Relaxed structures: Hf5TiC2N4

One point defect at a time was put into Hf5TiC2N4: Hf vacancy (site 2 of 3); Ti-on-Hf antisite (site 2 of 3). The perfect cell has 36 atoms. Its lattice was held, and the atoms relaxed.

Hf5TiC2N4 (P-3m1), relaxed in r2SCAN+SOC:
{"group": "P-3m1", "cell": {"a": 3.198, "c": 15.62}, "sites": [["C", "2d", "1/3", "2/3", 0.08], ["Hf", "1b", 0, 0, 0.5], ["Hf", "2d", "1/3", "2/3", 0.3336], ["Hf", "2d", "1/3", "2/3", 0.8405], ["N", "2c", 0, 0, 0.2506], ["N", "2d", "1/3", "2/3", 0.5848], ["Ti", "1a", 0, 0, 0]]}

A neutral Hf vacancy (site 2 of 3) in Hf5TiC2N4 (P-3m1), 36-atom cell, relaxed in r2SCAN:
{"group": "P31m", "cell": {"a": 5.542, "c": 15.63}, "sites": [["C", "1a", 0, 0, 0.9193], ["C", "2b", "1/3", "2/3", 0.9193], ["C", "3c", 0, 0.667, 0.0798], ["Hf", "1a", 0, 0, 0.1577], ["Hf", "2b", "1/3", "2/3", 0.1599], ["Hf", "2b", "1/3", "2/3", 0.6698], ["Hf", "3c", 0, 0.3209, 0.5023], ["Hf", "3c", 0, 0.6718, 0.8378], ["Hf", "3c", 0, 0.6723, 0.3345], ["N", "1a", 0, 0, 0.4164], ["N", "2b", "1/3", "2/3", 0.4172], ["N", "3c", 0, 0.3325, 0.2509], ["N", "3c", 0, 0.3572, 0.7509], ["N", "3c", 0, 0.649, 0.5807], ["Ti", "3c", 0, 0.3359, 0.9989]]}

A neutral Hf vacancy (site 2 of 3) in Hf5TiC2N4 (P-3m1), 36-atom cell, relaxed in PBEsol:
{"group": "P31m", "cell": {"a": 5.508, "c": 15.533}, "sites": [["C", "1a", 0, 0, 0.9202], ["C", "2b", "1/3", "2/3", 0.9201], ["C", "3c", 0, 0.667, 0.0789], ["Hf", "1a", 0, 0, 0.1582], ["Hf", "2b", "1/3", "2/3", 0.1602], ["Hf", "2b", "1/3", "2/3", 0.6697], ["Hf", "3c", 0, 0.3216, 0.5023], ["Hf", "3c", 0, 0.6717, 0.3342], ["Hf", "3c", 0, 0.672, 0.8375], ["N", "1a", 0, 0, 0.4163], ["N", "2b", "1/3", "2/3", 0.4172], ["N", "3c", 0, 0.3327, 0.2503], ["N", "3c", 0, 0.3536, 0.7514], ["N", "3c", 0, 0.6513, 0.5813], ["Ti", "3c", 0, 0.3358, 0.9989]]}

A neutral Hf vacancy (site 2 of 3) in Hf5TiC2N4 (P-3m1), 36-atom cell, relaxed in r2SCAN+SOC:
{"group": "P31m", "cell": {"a": 5.539, "c": 15.62}, "sites": [["C", "1a", 0, 0, 0.9192], ["C", "2b", "1/3", "2/3", 0.9193], ["C", "3c", 0, 0.667, 0.0799], ["Hf", "1a", 0, 0, 0.1577], ["Hf", "2b", "1/3", "2/3", 0.1599], ["Hf", "2b", "1/3", "2/3", 0.6698], ["Hf", "3c", 0, 0.3208, 0.5023], ["Hf", "3c", 0, 0.6718, 0.8377], ["Hf", "3c", 0, 0.6724, 0.3346], ["N", "1a", 0, 0, 0.4164], ["N", "2b", "1/3", "2/3", 0.4172], ["N", "3c", 0, 0.3326, 0.2509], ["N", "3c", 0, 0.3572, 0.7509], ["N", "3c", 0, 0.649, 0.5807], ["Ti", "3c", 0, 0.3359, 0.9989]]}

A neutral Ti-on-Hf antisite (site 2 of 3) in Hf5TiC2N4 (P-3m1), 36-atom cell, relaxed in r2SCAN:
{"group": "P31m", "cell": {"a": 5.542, "c": 15.63}, "sites": [["C", "1a", 0, 0, 0.9187], ["C", "2b", "1/3", "2/3", 0.919], ["C", "3c", 0, "2/3", 0.0796], ["Hf", "1a", 0, 0, 0.1594], ["Hf", "2b", "1/3", "2/3", 0.1597], ["Hf", "2b", "1/3", "2/3", 0.6674], ["Hf", "3c", 0, 0.3312, 0.5021], ["Hf", "3c", 0, 0.6674, 0.3343], ["Hf", "3c", 0, 0.6684, 0.8386], ["N", "1a", 0, 0, 0.4169], ["N", "2b", "1/3", "2/3", 0.4165], ["N", "3c", 0, 0.3335, 0.2511], ["N", "3c", 0, 0.3338, 0.7483], ["N", "3c", 0, 0.6662, 0.5858], ["Ti", "1a", 0, 0, 0.6628], ["Ti", "3c", 0, 0.3343, 0.9993]]}

A neutral Ti-on-Hf antisite (site 2 of 3) in Hf5TiC2N4 (P-3m1), 36-atom cell, relaxed in PBEsol:
{"group": "P31m", "cell": {"a": 5.508, "c": 15.533}, "sites": [["C", "1a", 0, 0, 0.9195], ["C", "2b", "1/3", "2/3", 0.9198], ["C", "3c", 0, 0.6667, 0.0787], ["Hf", "1a", 0, 0, 0.1598], ["Hf", "2b", "1/3", "2/3", 0.1601], ["Hf", "2b", "1/3", "2/3", 0.6675], ["Hf", "3c", 0, 0.3317, 0.5021], ["Hf", "3c", 0, 0.6673, 0.3339], ["Hf", "3c", 0, 0.6682, 0.8381], ["N", "1a", 0, 0, 0.4172], ["N", "2b", "1/3", "2/3", 0.4167], ["N", "3c", 0, 0.3318, 0.7487], ["N", "3c", 0, 0.3335, 0.2503], ["N", "3c", 0, 0.6683, 0.5861], ["Ti", "1a", 0, 0, 0.6641], ["Ti", "3c", 0, 0.3341, 0.9992]]}

A neutral Ti-on-Hf antisite (site 2 of 3) in Hf5TiC2N4 (P-3m1), 36-atom cell, relaxed in r2SCAN+SOC:
{"group": "P31m", "cell": {"a": 5.539, "c": 15.62}, "sites": [["C", "1a", 0, 0, 0.9186], ["C", "2b", "1/3", "2/3", 0.9189], ["C", "3c", 0, 0.6667, 0.0797], ["Hf", "1a", 0, 0, 0.1594], ["Hf", "2b", "1/3", "2/3", 0.1597], ["Hf", "2b", "1/3", "2/3", 0.6674], ["Hf", "3c", 0, 0.3312, 0.502], ["Hf", "3c", 0, 0.6674, 0.3343], ["Hf", "3c", 0, 0.6684, 0.8386], ["N", "1a", 0, 0, 0.4169], ["N", "2b", "1/3", "2/3", 0.4165], ["N", "3c", 0, 0.3335, 0.2511], ["N", "3c", 0, 0.3338, 0.7483], ["N", "3c", 0, 0.6662, 0.5858], ["Ti", "1a", 0, 0, 0.6627], ["Ti", "3c", 0, 0.3343, 0.9993]]}
